Relaxed structures: Ta3NbO10

Biaxial strain was applied to Ta3NbO10 in the (100) plane. Positive strain is tensile. Indices refer to the conventional cell of the ordered crystal (Pmm2). The atoms and the rest of the lattice relaxed, so that the only stress is the imposed one.

Ta3NbO10 (Pmm2), relaxed in PBE (VASP):
{"group": "Pmm2", "cell": {"a": 3.858, "b": 7.421, "c": 6.234}, "sites": [["Nb", "1a", 0, 0, 0.4847], ["O", "1a", 0, 0, 0.1435], ["O", "1b", 0, 0.5, 0.892], ["O", "1c", 0.5, 0, 0.4493], ["O", "1d", 0.5, 0.5, 0.5764], ["O", "2g", 0, 0.1981, 0.6813], ["O", "2g", 0, 0.3278, 0.3072], ["O", "2h", 0.5, 0.2312, 0.9888], ["Ta", "1b", 0, 0.5, 0.5467], ["Ta", "2g", 0, 0.2488, 0.0135]]}

Ta3NbO10 (Pmm2), -1% biaxial strain in the (100) plane, relaxed in PBE (VASP):
{"group": "Pmm2", "cell": {"a": 3.865, "b": 7.347, "c": 6.172}, "sites": [["Nb", "1a", 0, 0, 0.481], ["O", "1a", 0, 0, 0.1441], ["O", "1b", 0, 0.5, 0.8929], ["O", "1c", 0.5, 0, 0.45], ["O", "1d", 0.5, 0.5, 0.5768], ["O", "2g", 0, 0.1994, 0.6809], ["O", "2g", 0, 0.326, 0.3082], ["O", "2h", 0.5, 0.2301, 0.9892], ["Ta", "1b", 0, 0.5, 0.5489], ["Ta", "2g", 0, 0.2482, 0.0119]]}

Ta3NbO10 (Pmm2), +1% biaxial strain in the (100) plane, relaxed in PBE (VASP):
{"group": "Pmm2", "cell": {"a": 3.85, "b": 7.495, "c": 6.297}, "sites": [["Nb", "1a", 0, 0, 0.4889], ["O", "1a", 0, 0, 0.1408], ["O", "1b", 0, 0.5, 0.8908], ["O", "1c", 0.5, 0, 0.4478], ["O", "1d", 0.5, 0.5, 0.5756], ["O", "2g", 0, 0.1958, 0.6825], ["O", "2g", 0, 0.3289, 0.3069], ["O", "2h", 0.5, 0.2333, 0.9888], ["Ta", "1b", 0, 0.5, 0.5437], ["Ta", "2g", 0, 0.2494, 0.0151]]}

Ta3NbO10 (Pmm2), +2% biaxial strain in the (100) plane, relaxed in PBE (VASP):
{"group": "Pmm2", "cell": {"a": 3.845, "b": 7.569, "c": 6.359}, "sites": [["Nb", "1a", 0, 0, 0.494], ["O", "1a", 0, 0, 0.1326], ["O", "1b", 0, 0.5, 0.8885], ["O", "1c", 0.5, 0, 0.445], ["O", "1d", 0.5, 0.5, 0.5737], ["O", "2g", 0, 0.1909, 0.6865], ["O", "2g", 0, 0.3284, 0.3082], ["O", "2h", 0.5, 0.2385, 0.9903], ["Ta", "1b", 0, 0.5, 0.5385], ["Ta", "2g", 0, 0.2501, 0.0159]]}

Ta3NbO10 (Pmm2), +2% biaxial strain in the (100) plane, other dimensions held, relaxed in PBE (VASP):
{"group": "Pmm2", "cell": {"a": 3.858, "b": 7.569, "c": 6.359}, "sites": [["Nb", "1a", 0, 0, 0.4936], ["O", "1a", 0, 0, 0.1307], ["O", "1b", 0, 0.5, 0.8866], ["O", "1c", 0.5, 0, 0.4455], ["O", "1d", 0.5, 0.5, 0.5716], ["O", "2g", 0, 0.1896, 0.6877], ["O", "2g", 0, 0.3275, 0.3088], ["O", "2h", 0.5, 0.2408, 0.9925], ["Ta", "1b", 0, 0.5, 0.5376], ["Ta", "2g", 0, 0.2502, 0.0152]]}
